Relaxed structures: Sc2SiSe

Films of Sc2SiSe were cut with (10-10) or (11-20) faces. Each has the bulk's composition, and bare surfaces. Indices refer to the conventional cell of the ordered crystal (R-3m). On the cubic axes of the simpler crystal in which Si and Se aren't told apart, (10-10) is of the type {211} and (11-20) is of the type {110}. The in-plane lattice was held at the bulk's, and all atoms relaxed.

The (10-10) surface of Sc2SiSe (R-3m), 10.9 Å film, relaxed in r2SCAN:
40
Lattice="3.847 0 0 0 19.3311 0 0 0 22.8287" pbc="T T F"
Si 1.924 6.764 6.363
Se 1.924 16.208 6.457
Sc 1.924 1.687 6.834
Sc 1.924 11.308 6.755
Se 0 3.304 7.411
Si 0 12.84 7.378
Sc 0 17.584 7.579
Sc 0 8.079 7.699
Sc 1.924 5.076 8.544
Sc 1.924 14.434 8.51
Si 1.924 19.27 8.59
Se 1.924 9.696 8.805
Sc 0 1.48 9.757
Si 0 6.486 9.752
Sc 0 11.421 9.828
Se 0 16.068 9.756
Se 1.924 3.227 10.768
Si 1.924 12.948 10.869
Sc 1.924 17.766 10.882
Sc 1.924 7.971 10.956
Sc 0 4.916 11.873
Sc 0 14.452 11.947
Si 0 19.27 11.96
Se 0 9.661 12.061
Sc 1.924 1.466 13
Si 1.924 6.401 13.077
Sc 1.924 11.407 13.072
Se 1.924 16.151 13.073
Se 0 3.191 14.024
Si 0 12.948 14.238
Sc 0 7.811 14.285
Sc 0 17.784 14.318
Sc 1.924 4.809 15.13
Sc 1.924 14.635 15.249
Se 1.924 9.583 15.418
Si 1.924 0.047 15.451
Sc 0 11.2 15.995
Sc 0 1.58 16.073
Se 0 16.01 16.372
Si 0 6.123 16.466

The (10-10) surface of Sc2SiSe (R-3m), 10.9 Å film, relaxed in PBEsol:
40
Lattice="3.7828 0 0 0 19.1374 0 0 0 22.8287" pbc="T T F"
Si 1.891 6.611 6.531
Se 1.891 16.009 6.495
Sc 1.891 11.19 6.793
Sc 1.891 1.646 6.881
Si 0 12.747 7.427
Se 0 3.274 7.493
Sc 0 17.405 7.61
Sc 0 8.038 7.748
Sc 1.891 14.313 8.578
Si 1.891 19.058 8.65
Sc 1.891 4.923 8.671
Se 1.891 9.606 8.842
Sc 0 1.488 9.776
Si 0 6.421 9.764
Sc 0 11.305 9.831
Se 0 15.915 9.769
Se 1.891 3.174 10.816
Si 1.891 12.825 10.884
Sc 1.891 17.55 10.892
Sc 1.891 7.912 10.958
Sc 0 4.846 11.871
Sc 0 14.345 11.936
Si 0 19.07 11.945
Se 0 9.585 12.012
Sc 1.891 1.454 12.998
Si 1.891 6.337 13.065
Sc 1.891 11.27 13.053
Se 1.891 15.98 13.059
Se 0 3.152 13.987
Sc 0 7.836 14.158
Si 0 12.838 14.179
Sc 0 17.582 14.251
Sc 1.891 4.72 15.08
Sc 1.891 14.49 15.219
Se 1.891 9.484 15.335
Si 1.891 0.011 15.402
Sc 0 11.112 15.948
Sc 0 1.568 16.036
Si 0 6.148 16.298
Se 0 15.887 16.333

The (11-20) surface of Sc2SiSe (R-3m), 11.3 Å film, relaxed in r2SCAN:
24
Lattice="6.8158 -0.0142 0 -2.1583 6.304 0 0 0 22.4577" pbc="T T F"
Si -1.079 3.152 6.282
Se 3.408 -0.007 6.375
Sc 1.075 1.539 6.676
Sc 3.582 4.75 6.676
Sc 4.644 1.591 8.226
Sc 0.013 4.699 8.226
Si 0 0 8.414
Se 2.329 3.145 8.38
Se 3.408 -0.007 10.234
Si -1.079 3.152 10.23
Sc 1.079 1.555 10.37
Sc 3.578 4.735 10.37
Sc 4.657 1.583 12.088
Sc 0 4.707 12.088
Si 0 0 12.228
Se 2.329 3.145 12.224
Si -1.079 3.152 14.044
Se 3.408 -0.007 14.078
Sc 1.093 1.547 14.232
Sc 3.565 4.743 14.232
Sc 4.661 1.598 15.781
Sc -0.004 4.691 15.781
Se 2.329 3.145 16.083
Si 0 0 16.176

The (11-20) surface of Sc2SiSe (R-3m), 11.3 Å film, relaxed in PBEsol:
24
Lattice="6.7426 0 0 -2.1223 6.1988 0 0 0 22.4577" pbc="T T F"
Se 3.371 0 6.412
Si -1.061 3.099 6.356
Sc 1.089 1.499 6.756
Sc 3.531 4.699 6.756
Sc 4.575 1.563 8.29
Sc 0.045 4.636 8.29
Se 2.31 3.099 8.443
Si 0 0 8.494
Se 3.371 0 10.226
Si -1.061 3.099 10.24
Sc 1.102 1.548 10.383
Sc 3.518 4.651 10.383
Sc 4.579 1.552 12.074
Sc 0.041 4.647 12.074
Si 0 0 12.218
Se 2.31 3.099 12.231
Se 3.371 0 14.015
Si -1.061 3.099 13.963
Sc 1.106 1.536 14.167
Sc 3.514 4.663 14.167
Sc 4.593 1.6 15.702
Sc 0.028 4.599 15.702
Se 2.31 3.099 16.046
Si 0 0 16.102
